Monoclinic Ga2AlBSb4 from first principles

The starting structure is that of GaAlSb2 (R3m), with half of the Al replaced by B in one ordered arrangement.

How was it computed?
We optimised the atoms and lattice with plane-wave r2SCAN in VASP, keeping the symmetry. We then ran LAK (VASP) on the result. For comparison we relaxed it with PBEsol (VASP) and the machine-learned potential MACE-MPA-0.

Computing times, on virtual CPUs of a shared AMD EPYC server
Method | k-points | One run
r2SCAN (VASP) | 6×6×3 | not given
r2SCAN (GPAW) | 6×6×3 | 15 min on 8 CPUs
PBEsol (VASP) | 6×6×3 | not given
LAK (VASP) | 6×6×3 | not given
MACE-MPA-0 | n/a | under 1 s on 1 CPU
One run is the wall time to compute the 8-atom cell from scratch, at fixed geometry with those k-points, plus any analysis of its bands, orbitals and charges, which differs between methods.

Where are the atoms?
The crystal is monoclinic (Cm). Its primitive cell in fractional coordinates:
a, b, c = 7.249, 7.249, 7.308 Å; α, β, γ = 99.29°, 99.29°, 33.52°
B 0.4999 0.4999 0.4976
Al 0.9995 0.9995 0.0017
Ga 0.2464 0.2464 0.7358
Ga 0.7534 0.7534 0.2611
Sb 0.8057 0.8057 0.9352
Sb 0.0532 0.0532 0.6581
Sb 0.3317 0.3317 0.4421
Sb 0.5601 0.5601 0.2184

Al has 4 Sb at 2.65 to 2.74 Å; Ga has 4 Sb at 2.60 to 2.65 Å; B has 4 Sb at 2.30 to 2.45 Å.

What does the calculation predict?
Band gap (eV): r2SCAN gives 0.17, PBEsol gives 0.00, LAK gives 0.32
Formation energy (eV/atom): r2SCAN gives 0.000, PBEsol gives 0.098, MACE-MPA-0 gives 0.058
Volume per atom (Å³): r2SCAN gives 26.13, PBEsol gives 25.79, MACE-MPA-0 gives 26.77
Bulk modulus (GPa): MACE-MPA-0 gives 56
Harmonic-mean electron mass (m_e): LAK gives 0.220
Harmonic-mean hole mass (m_e): LAK gives 0.12

What is known of its stability?
At 0 K, MACE-MPA-0 finds no imaginary vibration in a supercell of 64 atoms.